Orthorhombic TaNbN2 from first principles

This crystal was built from TaNbP2 (Imm2; itself made from NbP by substitution) by replacing P by N.

Method
VASP relaxed the cell in LDA, with PBE PAW potentials (N, Nb_sv, Ta_pv), a 520 eV cutoff, Gaussian smearing of 0.1 eV. That geometry also served for r2SCAN (Quantum ESPRESSO). A copy was also relaxed with the machine-learned potential PET-OMat-S.

Computing times, on virtual CPUs of a shared server
Method | k-points | One run
LDA (VASP) | 10×10×10 | not given
r2SCAN (Quantum ESPRESSO) | 10×10×10 | 13 min on 6 CPUs
PET-OMat-S | n/a | under 1 s on 1 CPU
One run is the wall time to compute the 4-atom cell from scratch, at fixed geometry with those k-points, plus any analysis of its bands, orbitals and charges, which differs between methods.

In LDA, the conduction edge lies off the points of symmetry and was only roughly located, which at times puts the electron mass 10% or more off.

Structure
The crystal is orthorhombic (Imm2). Its primitive cell in POSCAR format:
TaNbN2
1.0
-1.4368 1.4372 5.0887
1.4368 -1.4372 5.0887
1.4368 1.4372 -5.0887
N Nb Ta
2 1 1
Direct
0.0806 0.0806 0
0.3339 0.8339 0.5
0.7507 0.2507 0.5
0.5 0.5 0

Ta has 6 N at 2.19 to 2.22 Å; Nb has 6 N at 2.20 to 2.25 Å.

Properties
Property | Method and value
Band gap (eV) | LDA gives 0.41, r2SCAN gives 0.60
Formation energy (eV/atom) | LDA gives −1.548, PET-OMat-S gives −1.118
Volume per atom (Å³) | LDA gives 10.51, PET-OMat-S gives 11.03
Bulk modulus (GPa) | PET-OMat-S gives 331
Harmonic-mean electron mass (m_e) | LDA gives 0.455
Shear modulus (GPa) | PET-OMat-S gives 215
Debye temperature from elasticity (K) | PET-OMat-S gives 644
Highest TO phonon at Γ (cm⁻¹) | PET-OMat-S gives 572

In LDA the gap is indirect; the valence edge is mainly Nb d and Ta d; the conduction edge is mainly Nb d and Ta d.

Stability
At 0 K, local-orbital PBE in the program CP2K finds no imaginary vibration at the zone centre.